Relaxed structures: In2ScGaO6

A uniaxial stress strained In2ScGaO6 along [11-20]. Positive strain is tensile. The atoms and the rest of the lattice relaxed, so that the only stress is the imposed one.

In2ScGaO6 (R3), -0.8% uniaxial strain along [11-20], relaxed in PBE (VASP):
10
Lattice="2.6703 -1.5662 4.8013 -0.0037 3.1182 4.7988 -2.6778 -1.5663 4.8055" pbc="T T T"
Sc -0.003 0.003 2.086
In -0.008 -0.009 5.169
O -0.875 -1.811 5.944
O 1.976 0.134 5.947
O -1.112 1.657 5.942
O 1.033 -1.412 8.396
O -1.73 -0.221 8.396
O 0.672 1.609 8.393
Ga -0.005 -0.004 9.335
In -0.006 -0.017 12.418

In2ScGaO6 (R3), -1.6% uniaxial strain along [11-20], relaxed in PBE (VASP):
10
Lattice="2.6453 -1.5768 4.8117 -0.0072 3.124 4.8061 -2.6597 -1.5768 4.8197" pbc="T T T"
Sc -0.005 0.007 2.093
In -0.015 -0.019 5.178
O -0.871 -1.825 5.958
O 1.958 0.127 5.963
O -1.104 1.656 5.952
O 1.015 -1.426 8.417
O -1.722 -0.232 8.416
O 0.659 1.607 8.41
Ga -0.01 -0.008 9.358
In -0.011 -0.035 12.443

In2ScGaO6 (R3), -2.4% uniaxial strain along [11-20], relaxed in PBE (VASP):
10
Lattice="2.6205 -1.5877 4.8227 -0.0103 3.1298 4.8135 -2.6414 -1.5879 4.8341" pbc="T T T"
Sc -0.008 0.01 2.1
In -0.023 -0.029 5.186
O -0.868 -1.839 5.971
O 1.94 0.12 5.98
O -1.096 1.655 5.963
O 0.996 -1.441 8.438
O -1.715 -0.243 8.436
O 0.645 1.604 8.428
Ga -0.014 -0.012 9.381
In -0.015 -0.054 12.469

In2ScGaO6 (R3), -2.4% uniaxial strain along [11-20], other dimensions held, relaxed in PBE (VASP):
10
Lattice="2.6309 -1.5563 4.7915 0 3.1127 4.7915 -2.6309 -1.5563 4.7915" pbc="T T T"
Sc -0.004 0.011 2.088
In -0.008 -0.008 5.158
O -0.856 -1.805 5.924
O 1.955 0.141 5.937
O -1.084 1.661 5.925
O 1.017 -1.397 8.377
O -1.693 -0.216 8.372
O 0.661 1.612 8.376
Ga 0.003 0.01 9.321
In 0.009 -0.009 12.394
